Relaxed structures: VGe

Films of VGe with (001) faces were cut to different thicknesses. Each has the bulk's composition, and bare surfaces. The in-plane lattice was held at the bulk's, and all atoms relaxed.

The (001) surface of VGe (P213), 4.8 Å film, relaxed in r2SCAN (VASP):
8
Lattice="4.843 0 0 0 4.843 0 0 0 16.4815" pbc="T T F"
Ge 3.391 2.758 6.592
V 1.024 2.062 6.872
Ge 0.484 4.481 7.338
V 2.938 0.386 7.635
V 1.905 2.807 8.847
Ge 4.359 2.059 9.143
V 3.819 4.483 9.61
Ge 1.452 0.336 9.89

The (001) surface of VGe (P213), 4.8 Å film, relaxed in PBEsol (VASP):
8
Lattice="4.8164 0 0 0 4.8164 0 0 0 16.4815" pbc="T T F"
Ge 3.373 2.754 6.601
V 1.013 2.027 6.89
Ge 0.487 4.449 7.331
V 2.929 0.403 7.646
V 1.888 2.811 8.836
Ge 4.329 2.04 9.15
V 3.803 4.435 9.592
Ge 1.443 0.346 9.881

The (001) surface of VGe (P213), 7.2 Å film, relaxed in r2SCAN (VASP):
12
Lattice="4.843 0 0 0 4.843 0 0 0 18.8898" pbc="T T F"
Ge 3.212 2.892 6.513
V 0.851 2.049 6.811
Ge 0.306 4.527 7.443
V 2.79 0.575 7.512
V 1.743 2.922 8.81
Ge 4.211 1.982 9.048
Ge 1.79 0.44 9.842
V 4.165 4.343 10.08
V 0.368 1.847 11.378
Ge 2.727 2.737 11.447
V 3.272 0.373 12.079
Ge 0.791 4.372 12.377

The (001) surface of VGe (P213), 7.2 Å film, relaxed in PBEsol (VASP):
12
Lattice="4.8164 0 0 0 4.8164 0 0 0 18.8898" pbc="T T F"
Ge 3.191 2.903 6.553
V 0.844 2.028 6.827
Ge 0.313 4.498 7.449
V 2.772 0.578 7.525
V 1.734 2.904 8.825
Ge 4.188 1.969 9.048
Ge 1.78 0.439 9.842
V 4.142 4.321 10.065
V 0.364 1.83 11.365
Ge 2.721 2.727 11.441
V 3.252 0.38 12.063
Ge 0.782 4.321 12.337

The (001) surface of VGe (P213), 9.6 Å film, relaxed in r2SCAN (VASP):
16
Lattice="4.843 0 0 0 4.843 0 0 0 21.2982" pbc="T T F"
Ge 3.378 2.817 6.555
V 1.021 2.016 6.826
Ge 0.485 4.488 7.388
V 2.963 0.487 7.587
V 1.872 2.925 8.842
Ge 4.371 1.922 9.049
Ge 1.92 0.427 9.91
V 4.296 4.29 9.91
V 0.547 1.869 11.388
Ge 2.923 2.848 11.388
Ge 0.472 4.344 12.249
V 2.971 0.503 12.456
V 1.879 2.909 13.712
Ge 4.358 2.066 13.91
V 3.822 4.438 14.472
Ge 1.465 0.395 14.743

The (001) surface of VGe (P213), 9.6 Å film, relaxed in PBEsol (VASP):
16
Lattice="4.8164 0 0 0 4.8164 0 0 0 21.2982" pbc="T T F"
Ge 3.347 2.822 6.587
V 1.002 1.998 6.848
Ge 0.476 4.46 7.418
V 2.929 0.497 7.587
V 1.856 2.901 8.858
Ge 4.337 1.904 9.057
Ge 1.915 0.419 9.914
V 4.276 4.265 9.923
V 0.541 1.857 11.375
Ge 2.901 2.827 11.384
Ge 0.479 4.312 12.241
V 2.96 0.493 12.44
V 1.887 2.905 13.711
Ge 4.341 2.052 13.881
V 3.814 4.406 14.451
Ge 1.469 0.414 14.711
